Relaxed structures: Hf4PtCd

The outermost plane of Hf on both faces of a (100) film of Hf4PtCd was replaced by Zr, Nb or Ta. The film has 12 atoms in its cell. They relaxed, at the in-plane lattice that an earlier step gave it.

A (100) film of Hf4PtCd, about 12 Å thick ({001} on the underlying tetragonal axes), relaxed in PBE:
12
Lattice="3.2884 0 0 0 6.5636 0 0 0 22.5725" pbc="T T F"
Hf 0 3.458 6.498
Hf 0 0.259 6.83
Pt 1.644 1.997 8.026
Cd 1.644 4.924 8.484
Hf 0 0.211 10.186
Hf 0 3.259 10.369
Hf 1.644 5.105 12.203
Hf 1.644 1.59 12.387
Cd 0 3.441 14.088
Pt 0 6.367 14.547
Hf 1.644 1.542 15.743
Hf 1.644 4.906 16.075

A (100) film of Hf4PtCd, about 12 Å thick ({001} on the underlying tetragonal axes), with Zr for the outermost Hf, relaxed in PBE:
12
Lattice="3.2884 0 0 0 6.5636 0 0 0 22.577" pbc="T T F"
Zr 0 3.336 6.551
Hf 0 0.394 6.696
Cd 1.644 5.042 8.334
Pt 1.644 1.664 8.536
Hf 0 0.096 10.301
Hf 0 3.348 10.266
Hf 1.644 1.705 12.276
Hf 1.644 5.017 12.311
Pt 0 0.137 14.041
Cd 0 3.322 14.243
Hf 1.644 1.407 15.881
Zr 1.644 5.029 16.026

A (100) film of Hf4PtCd, about 12 Å thick ({001} on the underlying tetragonal axes), with Nb for the outermost Hf, relaxed in PBE:
12
Lattice="3.2884 0 0 0 6.5636 0 0 0 22.577" pbc="T T F"
Hf 0 0.617 6.666
Nb 0 3.25 6.895
Cd 1.644 5.209 8.203
Pt 1.644 1.602 8.639
Hf 0 3.414 10.185
Hf 0 0.043 10.378
Hf 1.644 1.758 12.199
Hf 1.644 4.95 12.392
Pt 0 0.199 13.938
Cd 0 3.156 14.374
Nb 1.644 5.115 15.682
Hf 1.644 1.184 15.911

A (100) film of Hf4PtCd, about 12 Å thick ({001} on the underlying tetragonal axes), with Ta for the outermost Hf, relaxed in PBE:
12
Lattice="3.2884 0 0 0 6.5636 0 0 0 22.577" pbc="T T F"
Hf 0 6.103 6.5
Ta 0 3.123 7.156
Pt 1.644 1.154 7.85
Cd 1.644 4.914 8.664
Hf 0 0.27 10.162
Hf 0 3.216 10.397
Hf 1.644 5.149 12.18
Hf 1.644 1.531 12.415
Cd 0 3.45 13.913
Pt 0 0.647 14.727
Ta 1.644 5.242 15.421
Hf 1.644 2.261 16.077
